CsNaF2 (P4/mmm)

This crystal was built from CsRbF2 (P4/mmm; itself made from CsF by substitution) by replacing Rb by Na.

How was it computed?
We optimised the atoms and lattice with plane-wave PBE in VASP, keeping the symmetry. We then ran G0W0@PBE (VASP) on the result. For comparison we relaxed it with the machine-learned potential PET-MAD-S 1.6.

A machine-learned potential finds that this structure, once disturbed, distorts and gains at least 127 meV per atom. The G0W0@PBE k-mesh misses a band edge, which was reached by a step of 0.09 eV along the PBE bands.

What does the calculation predict?
Band gap (eV): PBE gives 3.95, G0W0@PBE gives 7.14
Formation energy (eV/atom): PBE gives −2.457, PET-MAD-S 1.6 gives −2.643
Volume per atom (Å³): PBE gives 22.92, PET-MAD-S 1.6 gives 22.05
Bulk modulus (GPa): PBE gives 26, PET-MAD-S 1.6 gives 32
Harmonic-mean electron mass (m_e): PBE gives 0.535
Mean electronic permittivity: PBE gives 2.12

In PBE the gap is indirect; the valence edge is mainly F p; the conduction edge is mainly Na s.

What is known of its stability?
At 0 K, PBE finds it unstable, with imaginary vibration at the zone centre (down to 164i cm⁻¹).

Where are the atoms?
The crystal is tetragonal (P4/mmm). Its primitive cell in extended XYZ format, in Å:
4
Lattice="4.0317 0 0 0 4.0317 0 0 0 5.6413" pbc="T T T"
F 0 0 2.821
F 2.016 2.016 0
Na 2.016 2.016 2.821
Cs 0 0 0

Cs has 6 F at 2.82 to 2.85 Å; Na has 6 F at 2.82 to 2.85 Å.

Computing times, on virtual CPUs of a shared server
Method | k-points | One run
PBE (VASP) | 7×7×5 | not given
r2SCAN+D3(BJ) (GPAW) | 7×7×5 | 57 s on 2 CPUs
HSE06@PBE (GPAW) | 4×4×3 | 44 s on 2 CPUs
G0W0@PBE (VASP) | 3×3×2 | not given
PET-MAD-S 1.6 | n/a | under 1 s on 1 CPU
One run is the wall time to compute the 4-atom cell from scratch, at fixed geometry with those k-points, plus any analysis of its bands, orbitals and charges, which differs between methods.